Relaxed structures: BaSrMg2Si2

A uniaxial stress strained BaSrMg2Si2 along [100]. Positive strain is tensile. The atoms and the rest of the lattice relaxed, so that the only stress is the imposed one.

BaSrMg2Si2 (P4mm), relaxed in BEEF-vdW (VASP):
{"group": "P4mm", "cell": {"a": 4.591, "c": 7.747}, "sites": [["Ba", "1a", 0, 0, 0.9988], ["Mg", "2c", 0, 0.5, 0.6563], ["Si", "1a", 0, 0, 0.4435], ["Si", "1b", 0.5, 0.5, 0.8655], ["Sr", "1b", 0.5, 0.5, 0.3256]]}

BaSrMg2Si2 (P4mm), relaxed in LDA (SIESTA):
{"group": "P4mm", "cell": {"a": 4.508, "c": 7.59}, "sites": [["Ba", "1a", 0, 0, 0.0015], ["Mg", "2c", 0, 0.5, 0.6561], ["Si", "1a", 0, 0, 0.4405], ["Si", "1b", 0.5, 0.5, 0.8696], ["Sr", "1b", 0.5, 0.5, 0.3222]]}

BaSrMg2Si2 (P4mm), -1.2% uniaxial strain along [100], relaxed in r2SCAN (VASP):
{"group": "Pmm2", "cell": {"a": 4.537, "b": 4.593, "c": 7.764}, "sites": [["Ba", "1a", 0, 0, 0.0004], ["Mg", "1b", 0, 0.5, 0.6566], ["Mg", "1c", 0.5, 0, 0.6556], ["Si", "1a", 0, 0, 0.4455], ["Si", "1d", 0.5, 0.5, 0.8624], ["Sr", "1d", 0.5, 0.5, 0.3255]]}

BaSrMg2Si2 (P4mm), -1.2% uniaxial strain along [100], relaxed in PBEsol (VASP):
{"group": "Pmm2", "cell": {"a": 4.491, "b": 4.548, "c": 7.675}, "sites": [["Ba", "1a", 0, 0, 0.0013], ["Mg", "1b", 0, 0.5, 0.6567], ["Mg", "1c", 0.5, 0, 0.6563], ["Si", "1a", 0, 0, 0.4421], ["Si", "1d", 0.5, 0.5, 0.8678], ["Sr", "1d", 0.5, 0.5, 0.3219]]}

BaSrMg2Si2 (P4mm), -1.2% uniaxial strain along [100], relaxed in BEEF-vdW (VASP):
{"group": "Pmm2", "cell": {"a": 4.536, "b": 4.593, "c": 7.787}, "sites": [["Ba", "1a", 0, 0, 0.9993], ["Mg", "1b", 0, 0.5, 0.6566], ["Mg", "1c", 0.5, 0, 0.6559], ["Si", "1a", 0, 0, 0.4431], ["Si", "1d", 0.5, 0.5, 0.8653], ["Sr", "1d", 0.5, 0.5, 0.3258]]}

BaSrMg2Si2 (P4mm), -1.2% uniaxial strain along [100], relaxed in LDA (SIESTA):
{"group": "Pmm2", "cell": {"a": 4.454, "b": 4.512, "c": 7.625}, "sites": [["Ba", "1a", 0, 0, 0.0021], ["Mg", "1b", 0, 0.5, 0.6562], ["Mg", "1c", 0.5, 0, 0.656], ["Si", "1a", 0, 0, 0.4401], ["Si", "1d", 0.5, 0.5, 0.8695], ["Sr", "1d", 0.5, 0.5, 0.3221]]}

BaSrMg2Si2 (P4mm), -2.4% uniaxial strain along [100], relaxed in r2SCAN (VASP):
{"group": "Pmm2", "cell": {"a": 4.482, "b": 4.594, "c": 7.806}, "sites": [["Ba", "1a", 0, 0, 0.0009], ["Mg", "1b", 0, 0.5, 0.6569], ["Mg", "1c", 0.5, 0, 0.6553], ["Si", "1a", 0, 0, 0.4451], ["Si", "1d", 0.5, 0.5, 0.8623], ["Sr", "1d", 0.5, 0.5, 0.3256]]}

BaSrMg2Si2 (P4mm), -2.4% uniaxial strain along [100], relaxed in PBEsol (VASP):
{"group": "Pmm2", "cell": {"a": 4.436, "b": 4.551, "c": 7.713}, "sites": [["Ba", "1a", 0, 0, 0.0019], ["Mg", "1b", 0, 0.5, 0.6568], ["Mg", "1c", 0.5, 0, 0.6562], ["Si", "1a", 0, 0, 0.4416], ["Si", "1d", 0.5, 0.5, 0.8678], ["Sr", "1d", 0.5, 0.5, 0.3218]]}

BaSrMg2Si2 (P4mm), -2.4% uniaxial strain along [100], relaxed in BEEF-vdW (VASP):
{"group": "Pmm2", "cell": {"a": 4.481, "b": 4.596, "c": 7.827}, "sites": [["Ba", "1a", 0, 0, 0.9999], ["Mg", "1b", 0, 0.5, 0.6568], ["Mg", "1c", 0.5, 0, 0.6557], ["Si", "1a", 0, 0, 0.4427], ["Si", "1d", 0.5, 0.5, 0.8651], ["Sr", "1d", 0.5, 0.5, 0.3259]]}

BaSrMg2Si2 (P4mm), -2.4% uniaxial strain along [100], relaxed in LDA (SIESTA):
{"group": "Pmm2", "cell": {"a": 4.4, "b": 4.516, "c": 7.661}, "sites": [["Ba", "1a", 0, 0, 0.0028], ["Mg", "1b", 0, 0.5, 0.6562], ["Mg", "1c", 0.5, 0, 0.656], ["Si", "1a", 0, 0, 0.4397], ["Si", "1d", 0.5, 0.5, 0.8694], ["Sr", "1d", 0.5, 0.5, 0.3219]]}

BaSrMg2Si2 (P4mm), -3.6% uniaxial strain along [100], relaxed in r2SCAN (VASP):
{"group": "Pmm2", "cell": {"a": 4.427, "b": 4.595, "c": 7.849}, "sites": [["Ba", "1a", 0, 0, 0.0015], ["Mg", "1b", 0, 0.5, 0.6571], ["Mg", "1c", 0.5, 0, 0.655], ["Si", "1a", 0, 0, 0.4447], ["Si", "1d", 0.5, 0.5, 0.8622], ["Sr", "1d", 0.5, 0.5, 0.3257]]}

BaSrMg2Si2 (P4mm), -3.6% uniaxial strain along [100], relaxed in PBEsol (VASP):
{"group": "Pmm2", "cell": {"a": 4.382, "b": 4.555, "c": 7.753}, "sites": [["Ba", "1a", 0, 0, 0.0025], ["Mg", "1b", 0, 0.5, 0.6567], ["Mg", "1c", 0.5, 0, 0.6563], ["Si", "1a", 0, 0, 0.4412], ["Si", "1d", 0.5, 0.5, 0.8678], ["Sr", "1d", 0.5, 0.5, 0.3216]]}

BaSrMg2Si2 (P4mm), -3.6% uniaxial strain along [100], relaxed in BEEF-vdW (VASP):
{"group": "Pmm2", "cell": {"a": 4.426, "b": 4.599, "c": 7.869}, "sites": [["Ba", "1a", 0, 0, 0.0005], ["Mg", "1b", 0, 0.5, 0.6569], ["Mg", "1c", 0.5, 0, 0.6555], ["Si", "1a", 0, 0, 0.4423], ["Si", "1d", 0.5, 0.5, 0.8649], ["Sr", "1d", 0.5, 0.5, 0.3259]]}

BaSrMg2Si2 (P4mm), -3.6% uniaxial strain along [100], relaxed in LDA (SIESTA):
{"group": "Pmm2", "cell": {"a": 4.346, "b": 4.521, "c": 7.699}, "sites": [["Ba", "1a", 0, 0, 0.0035], ["Mg", "1b", 0, 0.5, 0.6561], ["Mg", "1c", 0.5, 0, 0.6561], ["Si", "1a", 0, 0, 0.4393], ["Si", "1d", 0.5, 0.5, 0.8694], ["Sr", "1d", 0.5, 0.5, 0.3217]]}

BaSrMg2Si2 (P4mm), -3.6% uniaxial strain along [100], other dimensions held, relaxed in r2SCAN (VASP):
{"group": "Pmm2", "cell": {"a": 4.427, "b": 4.592, "c": 7.72}, "sites": [["Ba", "1a", 0, 0, 0.0024], ["Mg", "1b", 0, 0.5, 0.657], ["Mg", "1c", 0.5, 0, 0.6553], ["Si", "1a", 0, 0, 0.4444], ["Si", "1d", 0.5, 0.5, 0.8641], ["Sr", "1d", 0.5, 0.5, 0.323]]}

BaSrMg2Si2 (P4mm), -3.6% uniaxial strain along [100], other dimensions held, relaxed in PBEsol (VASP):
{"group": "Pmm2", "cell": {"a": 4.382, "b": 4.546, "c": 7.638}, "sites": [["Ba", "1a", 0, 0, 0.0033], ["Mg", "1b", 0, 0.5, 0.6566], ["Mg", "1c", 0.5, 0, 0.6564], ["Si", "1a", 0, 0, 0.441], ["Si", "1d", 0.5, 0.5, 0.8692], ["Sr", "1d", 0.5, 0.5, 0.3196]]}

BaSrMg2Si2 (P4mm), -3.6% uniaxial strain along [100], other dimensions held, relaxed in BEEF-vdW (VASP):
{"group": "Pmm2", "cell": {"a": 4.426, "b": 4.591, "c": 7.748}, "sites": [["Ba", "1a", 0, 0, 0.0014], ["Mg", "1b", 0, 0.5, 0.6569], ["Mg", "1c", 0.5, 0, 0.6557], ["Si", "1a", 0, 0, 0.4421], ["Si", "1d", 0.5, 0.5, 0.8667], ["Sr", "1d", 0.5, 0.5, 0.3233]]}

BaSrMg2Si2 (P4mm), -3.6% uniaxial strain along [100], other dimensions held, relaxed in LDA (SIESTA):
{"group": "Pmm2", "cell": {"a": 4.346, "b": 4.508, "c": 7.59}, "sites": [["Ba", "1a", 0, 0, 0.0041], ["Mg", "1b", 0, 0.5, 0.6561], ["Mg", "1c", 0.5, 0, 0.6562], ["Si", "1a", 0, 0, 0.4392], ["Si", "1d", 0.5, 0.5, 0.8707], ["Sr", "1d", 0.5, 0.5, 0.3198]]}
